Relaxed structures: Mg5Y

The outermost plane of Mg on both faces of a (101) film of Mg5Y was replaced by Ca, Ag or Cd. The film has 24 atoms in its cell. They relaxed, at the in-plane lattice that an earlier step gave it.

A (101) film of Mg5Y, about 13 Å thick ({301} on the underlying tetragonal axes), relaxed in PBEsol (our DFT code):
24
Lattice="12.098 0 0 0 3.5052 0 0 0 25.2747" pbc="T T F"
Mg 7.635 0 6.602
Mg 1.702 1.753 6.644
Mg 5.08 1.753 7.231
Y 11.115 0 7.467
Mg 3.053 0 8.811
Mg 8.678 1.753 8.82
Mg 6.238 0 9.645
Mg 0.66 1.753 9.688
Y 10.324 0 11.009
Mg 4.161 1.753 11.111
Mg 7.622 1.753 11.867
Mg 1.73 0 11.979
Mg 5.557 0 13.296
Mg 11.762 1.753 13.408
Mg 3.126 1.753 14.164
Y 9.06 0 14.266
Mg 1.049 0 15.63
Mg 6.627 1.753 15.587
Mg 4.233 0 16.463
Mg 10.706 1.753 16.454
Y 8.27 0 17.808
Mg 2.207 1.753 18.043
Mg 5.585 1.753 18.63
Mg 11.749 0 18.672

A (101) film of Mg5Y, about 13 Å thick ({301} on the underlying tetragonal axes), relaxed in r2SCAN (VASP):
24
Lattice="12.098 0 0 0 3.5052 0 0 0 25.2747" pbc="T T F"
Mg 7.619 0 6.552
Mg 1.74 1.753 6.636
Mg 5.107 1.753 7.243
Y 11.129 0 7.425
Mg 3.069 0 8.8
Mg 8.638 1.753 8.77
Mg 6.244 0 9.637
Mg 0.707 1.753 9.689
Y 10.311 0 10.994
Mg 4.167 1.753 11.095
Mg 7.576 1.753 11.86
Mg 1.765 0 11.982
Mg 5.522 0 13.293
Mg 11.808 1.753 13.414
Mg 3.119 1.753 14.18
Y 9.073 0 14.28
Mg 1.043 0 15.637
Mg 6.579 1.753 15.586
Mg 4.217 0 16.475
Mg 10.746 1.753 16.504
Y 8.255 0 17.85
Mg 2.18 1.753 18.032
Mg 5.546 1.753 18.638
Mg 11.765 0 18.723

A (101) film of Mg5Y, about 13 Å thick ({301} on the underlying tetragonal axes), with Ca for the outermost Mg, relaxed in PBEsol (our DFT code):
24
Lattice="12.098 0 0 0 3.5052 0 0 0 25.0618" pbc="T T F"
Ca 7.714 0 5.849
Ca 1.999 1.753 6.054
Y 11.102 0 7.284
Mg 5.241 1.753 7.362
Mg 8.576 1.753 8.533
Mg 3.088 0 8.743
Mg 0.665 1.753 9.472
Mg 6.368 0 9.715
Y 10.25 0 10.747
Mg 4.185 1.753 11.042
Mg 1.703 0 11.821
Mg 7.711 1.753 11.889
Mg 5.583 0 13.241
Mg 11.673 1.753 13.173
Mg 3.101 1.753 14.019
Y 9.134 0 14.315
Mg 0.918 0 15.347
Mg 6.621 1.753 15.589
Mg 4.199 0 16.318
Mg 10.808 1.753 16.528
Mg 2.045 1.753 17.7
Y 8.282 0 17.777
Ca 5.287 1.753 19.007
Ca 11.671 0 19.213

A (101) film of Mg5Y, about 13 Å thick ({301} on the underlying tetragonal axes), with Ca for the outermost Mg, relaxed in r2SCAN (VASP):
24
Lattice="12.098 0 0 0 3.5052 0 0 0 25.0618" pbc="T T F"
Ca 7.673 0 5.742
Ca 2.084 1.753 5.997
Y 11.108 0 7.222
Mg 5.274 1.753 7.405
Mg 8.533 1.753 8.461
Mg 3.113 0 8.75
Mg 0.702 1.753 9.458
Mg 6.393 0 9.735
Y 10.227 0 10.723
Mg 4.206 1.753 11.035
Mg 1.738 0 11.803
Mg 7.665 1.753 11.911
Mg 11.72 1.753 13.151
Mg 5.548 0 13.259
Mg 3.08 1.753 14.027
Y 9.158 0 14.339
Mg 0.893 0 15.327
Mg 6.585 1.753 15.604
Mg 4.173 0 16.312
Mg 10.851 1.753 16.601
Mg 2.012 1.753 17.657
Y 8.276 0 17.84
Ca 5.202 1.753 19.065
Ca 11.711 0 19.319

A (101) film of Mg5Y, about 13 Å thick ({301} on the underlying tetragonal axes), with Ag for the outermost Mg, relaxed in PBEsol (our DFT code):
24
Lattice="12.098 0 0 0 3.5052 0 0 0 25.0618" pbc="T T F"
Ag 7.635 0 6.977
Ag 1.422 1.753 6.976
Mg 5.422 1.753 7.073
Y 11.107 0 7.377
Mg 3.116 0 8.356
Mg 8.681 1.753 8.745
Mg 6.23 0 9.578
Mg 0.76 1.753 9.664
Y 10.387 0 10.92
Mg 4.044 1.753 10.853
Mg 7.659 1.753 11.724
Mg 1.765 0 12.025
Mg 5.522 0 13.037
Mg 11.725 1.753 13.337
Y 8.997 0 14.142
Mg 3.242 1.753 14.209
Mg 6.526 1.753 15.398
Mg 1.056 0 15.484
Mg 10.703 1.753 16.317
Mg 4.171 0 16.706
Y 8.277 0 17.685
Mg 1.865 1.753 17.989
Ag 11.749 0 18.085
Ag 5.864 1.753 18.086

A (101) film of Mg5Y, about 13 Å thick ({301} on the underlying tetragonal axes), with Ag for the outermost Mg, relaxed in r2SCAN (VASP):
24
Lattice="12.098 0 0 0 3.5052 0 0 0 25.0618" pbc="T T F"
Ag 7.598 0 6.906
Ag 1.5 1.753 6.939
Mg 5.37 1.753 7.08
Y 11.146 0 7.321
Mg 3.129 0 8.409
Mg 8.657 1.753 8.675
Mg 6.242 0 9.558
Mg 0.798 1.753 9.648
Y 10.372 0 10.896
Mg 4.082 1.753 10.861
Mg 7.615 1.753 11.719
Mg 1.787 0 12.003
Mg 5.499 0 13.059
Mg 11.77 1.753 13.343
Y 9.012 0 14.166
Mg 3.205 1.753 14.2
Mg 6.488 1.753 15.414
Mg 1.045 0 15.504
Mg 10.727 1.753 16.387
Mg 4.157 0 16.653
Y 8.239 0 17.741
Mg 1.916 1.753 17.982
Ag 5.786 1.753 18.122
Ag 11.786 0 18.155

A (101) film of Mg5Y, about 13 Å thick ({301} on the underlying tetragonal axes), with Cd for the outermost Mg, relaxed in PBEsol (our DFT code):
24
Lattice="12.098 0 0 0 3.5052 0 0 0 25.0618" pbc="T T F"
Cd 7.661 0 6.714
Cd 1.564 1.753 6.734
Mg 5.188 1.753 7.048
Y 11.121 0 7.39
Mg 3.096 0 8.571
Mg 8.694 1.753 8.753
Mg 6.199 0 9.56
Mg 0.722 1.753 9.67
Y 10.358 0 10.927
Mg 4.083 1.753 10.941
Mg 7.639 1.753 11.742
Mg 1.751 0 11.976
Mg 5.535 0 13.086
Mg 11.745 1.753 13.32
Y 9.027 0 14.135
Mg 3.203 1.753 14.121
Mg 6.565 1.753 15.392
Mg 1.088 0 15.501
Mg 10.69 1.753 16.309
Mg 4.191 0 16.491
Y 8.263 0 17.671
Mg 2.099 1.753 18.013
Cd 11.723 0 18.348
Cd 5.723 1.753 18.328

A (101) film of Mg5Y, about 13 Å thick ({301} on the underlying tetragonal axes), with Cd for the outermost Mg, relaxed in r2SCAN (VASP):
24
Lattice="12.098 0 0 0 3.5052 0 0 0 25.0618" pbc="T T F"
Cd 7.629 0 6.65
Cd 1.607 1.753 6.706
Mg 5.175 1.753 7.05
Y 11.134 0 7.348
Mg 3.101 0 8.585
Mg 8.66 1.753 8.704
Mg 6.201 0 9.542
Mg 0.758 1.753 9.672
Y 10.345 0 10.917
Mg 4.105 1.753 10.933
Mg 7.586 1.753 11.734
Mg 1.791 0 11.968
Mg 5.495 0 13.094
Mg 11.799 1.753 13.328
Y 9.039 0 14.144
Mg 3.181 1.753 14.129
Mg 6.528 1.753 15.39
Mg 1.085 0 15.52
Mg 10.724 1.753 16.358
Mg 4.185 0 16.477
Y 8.251 0 17.714
Mg 2.111 1.753 18.012
Cd 11.755 0 18.412
Cd 5.679 1.753 18.356
